Relaxed structures: In2Ga2AlP5

In In2Ga2AlP5, every P atom was replaced by N, As or Sb. Each began in the structure of In2Ga2AlP5, and the atoms and the lattice relaxed within its symmetry.

In2Ga2AlP5 (R3m), relaxed in AM05 (VASP):
{"group": "R3m", "cell": {"a": 3.977, "c": 48.836}, "sites": [["Al", "3a", 0, 0, 0.6015], ["Ga", "3a", 0, 0, 0.8], ["Ga", "3a", 0, 0, 0.9985], ["In", "3a", 0, 0, 0.2011], ["In", "3a", 0, 0, 0.3995], ["P", "3a", 0, 0, 0.0466], ["P", "3a", 0, 0, 0.2532], ["P", "3a", 0, 0, 0.4516], ["P", "3a", 0, 0, 0.65], ["P", "3a", 0, 0, 0.8481]]}

In2Ga2AlP5 (R3m), relaxed in BEEF-vdW (VASP):
{"group": "R3m", "cell": {"a": 4.029, "c": 49.503}, "sites": [["Al", "3a", 0, 0, 0.6015], ["Ga", "3a", 0, 0, 0.8001], ["Ga", "3a", 0, 0, 0.9983], ["In", "3a", 0, 0, 0.2013], ["In", "3a", 0, 0, 0.3994], ["P", "3a", 0, 0, 0.0464], ["P", "3a", 0, 0, 0.2536], ["P", "3a", 0, 0, 0.4516], ["P", "3a", 0, 0, 0.6497], ["P", "3a", 0, 0, 0.8482]]}

In2Ga2AlP5 (R3m), relaxed in r2SCAN+D3(BJ)+SOC (our DFT code):
{"group": "R3m", "cell": {"a": 3.967, "c": 48.766}, "sites": [["Al", "3a", 0, 0, 0.3985], ["Ga", "3a", 0, 0, 0.0016], ["Ga", "3a", 0, 0, 0.2], ["In", "3a", 0, 0, 0.6005], ["In", "3a", 0, 0, 0.7989], ["P", "3a", 0, 0, 0.152], ["P", "3a", 0, 0, 0.3501], ["P", "3a", 0, 0, 0.5484], ["P", "3a", 0, 0, 0.7467], ["P", "3a", 0, 0, 0.9536]]}

In2Ga2AlN5 (R3m), relaxed in BEEF-vdW (VASP):
{"group": "R3m", "cell": {"a": 3.343, "c": 41.356}, "sites": [["Al", "3a", 0, 0, 0.6026], ["Ga", "3a", 0, 0, 0.8006], ["Ga", "3a", 0, 0, 0.9973], ["In", "3a", 0, 0, 0.2023], ["In", "3a", 0, 0, 0.3988], ["N", "3a", 0, 0, 0.0443], ["N", "3a", 0, 0, 0.2559], ["N", "3a", 0, 0, 0.4521], ["N", "3a", 0, 0, 0.6484], ["N", "3a", 0, 0, 0.8477]]}

In2Ga2AlN5 (R3m), relaxed in r2SCAN+D3(BJ)+SOC (our DFT code):
{"group": "R3m", "cell": {"a": 3.286, "c": 40.717}, "sites": [["Al", "3a", 0, 0, 0.3974], ["Ga", "3a", 0, 0, 0.0026], ["Ga", "3a", 0, 0, 0.1995], ["In", "3a", 0, 0, 0.601], ["In", "3a", 0, 0, 0.7977], ["N", "3a", 0, 0, 0.1525], ["N", "3a", 0, 0, 0.3514], ["N", "3a", 0, 0, 0.5479], ["N", "3a", 0, 0, 0.7443], ["N", "3a", 0, 0, 0.9557]]}

In2Ga2AlAs5 (R3m), relaxed in BEEF-vdW (VASP):
{"group": "R3m", "cell": {"a": 4.211, "c": 51.669}, "sites": [["Al", "3a", 0, 0, 0.6014], ["As", "3a", 0, 0, 0.0466], ["As", "3a", 0, 0, 0.2534], ["As", "3a", 0, 0, 0.4515], ["As", "3a", 0, 0, 0.6496], ["As", "3a", 0, 0, 0.8484], ["Ga", "3a", 0, 0, 0.8001], ["Ga", "3a", 0, 0, 0.9984], ["In", "3a", 0, 0, 0.2012], ["In", "3a", 0, 0, 0.3994]]}

In2Ga2AlAs5 (R3m), relaxed in r2SCAN+D3(BJ)+SOC (our DFT code):
{"group": "R3m", "cell": {"a": 4.112, "c": 50.513}, "sites": [["Al", "3a", 0, 0, 0.3986], ["As", "3a", 0, 0, 0.1518], ["As", "3a", 0, 0, 0.3501], ["As", "3a", 0, 0, 0.5485], ["As", "3a", 0, 0, 0.7468], ["As", "3a", 0, 0, 0.9534], ["Ga", "3a", 0, 0, 0.0015], ["Ga", "3a", 0, 0, 0.2], ["In", "3a", 0, 0, 0.6005], ["In", "3a", 0, 0, 0.7989]]}

In2Ga2AlSb5 (R3m), relaxed in AM05 (VASP):
{"group": "R3m", "cell": {"a": 4.462, "c": 54.598}, "sites": [["Al", "3a", 0, 0, 0.3988], ["Ga", "3a", 0, 0, 0.0012], ["Ga", "3a", 0, 0, 0.2002], ["In", "3a", 0, 0, 0.6004], ["In", "3a", 0, 0, 0.7993], ["Sb", "3a", 0, 0, 0.1516], ["Sb", "3a", 0, 0, 0.3497], ["Sb", "3a", 0, 0, 0.5486], ["Sb", "3a", 0, 0, 0.7475], ["Sb", "3a", 0, 0, 0.9527]]}

In2Ga2AlSb5 (R3m), relaxed in BEEF-vdW (VASP):
{"group": "R3m", "cell": {"a": 4.549, "c": 55.721}, "sites": [["Al", "3a", 0, 0, 0.3988], ["Ga", "3a", 0, 0, 0.0015], ["Ga", "3a", 0, 0, 0.2], ["In", "3a", 0, 0, 0.6005], ["In", "3a", 0, 0, 0.799], ["Sb", "3a", 0, 0, 0.1514], ["Sb", "3a", 0, 0, 0.3501], ["Sb", "3a", 0, 0, 0.5486], ["Sb", "3a", 0, 0, 0.7471], ["Sb", "3a", 0, 0, 0.9529]]}

In2Ga2AlSb5 (R3m), relaxed in r2SCAN+D3(BJ)+SOC (our DFT code):
{"group": "R3m", "cell": {"a": 4.441, "c": 54.438}, "sites": [["Al", "3a", 0, 0, 0.6012], ["Ga", "3a", 0, 0, 0.7999], ["Ga", "3a", 0, 0, 0.9987], ["In", "3a", 0, 0, 0.2009], ["In", "3a", 0, 0, 0.3997], ["Sb", "3a", 0, 0, 0.0472], ["Sb", "3a", 0, 0, 0.2527], ["Sb", "3a", 0, 0, 0.4514], ["Sb", "3a", 0, 0, 0.6502], ["Sb", "3a", 0, 0, 0.8484]]}

In2Ga2AlAs5 (R3m), held on the lattice of In2Ga2AlP5, relaxed in BEEF-vdW (VASP):
{"group": "R3m", "cell": {"a": 4.029, "c": 49.503}, "sites": [["Al", "3a", 0, 0, 0.6012], ["As", "3a", 0, 0, 0.0463], ["As", "3a", 0, 0, 0.2537], ["As", "3a", 0, 0, 0.4517], ["As", "3a", 0, 0, 0.6497], ["As", "3a", 0, 0, 0.8482], ["Ga", "3a", 0, 0, 0.7998], ["Ga", "3a", 0, 0, 0.998], ["In", "3a", 0, 0, 0.2017], ["In", "3a", 0, 0, 0.3997]]}

In2Ga2AlAs5 (R3m), held on the lattice of In2Ga2AlP5, relaxed in r2SCAN+D3(BJ)+SOC (our DFT code):
{"group": "R3m", "cell": {"a": 3.967, "c": 48.766}, "sites": [["Al", "3a", 0, 0, 0.6013], ["As", "3a", 0, 0, 0.0463], ["As", "3a", 0, 0, 0.2535], ["As", "3a", 0, 0, 0.4517], ["As", "3a", 0, 0, 0.6499], ["As", "3a", 0, 0, 0.848], ["Ga", "3a", 0, 0, 0.7998], ["Ga", "3a", 0, 0, 0.9981], ["In", "3a", 0, 0, 0.2016], ["In", "3a", 0, 0, 0.3998]]}
